Relaxed structures: Ge2BiSbTe5

In Ge2BiSbTe5, a fraction x of the Bi atoms was replaced by In. Every composition used one cell of 18 atoms with 2 of these sites, and the atoms and the lattice relaxed.

Ge2BiSbTe5 (Cm), relaxed in PBE (Quantum ESPRESSO):
{"group": "Cm", "cell": {"a": 13.709, "b": 6.15, "c": 9.76, "beta": 133.11}, "sites": [["Bi", "2a", 0.3008, 0, 0.186], ["Ge", "2a", 0.0713, 0, 0.3606], ["Ge", "2a", 0.4891, 0, 0.9704], ["Sb", "2a", 0.1764, 0.5, 0.7772], ["Te", "2a", 0.0087, 0, 0.0241], ["Te", "2a", 0.1112, 0.5, 0.4215], ["Te", "2a", 0.2207, 0, 0.8106], ["Te", "2a", 0.3127, 0.5, 0.2233], ["Te", "2a", 0.4091, 0, 0.6261]]}

Ge2InSbTe5 (Cm), relaxed in PBE (Quantum ESPRESSO):
{"group": "Cm", "cell": {"a": 13.48, "b": 6.108, "c": 9.776, "beta": 132.88}, "sites": [["Ge", "2a", 0.0221, 0.5, 0.0267], ["Ge", "2a", 0.2143, 0.5, 0.6309], ["In", "2a", 0.1243, 0, 0.8317], ["Sb", "2a", 0.3936, 0.5, 0.2171], ["Te", "2a", 0.0989, 0.5, 0.7842], ["Te", "2a", 0.1766, 0, 0.5866], ["Te", "2a", 0.2757, 0.5, 0.3727], ["Te", "2a", 0.4101, 0, 0.1852], ["Te", "2a", 0.4844, 0.5, 0.9648]]}
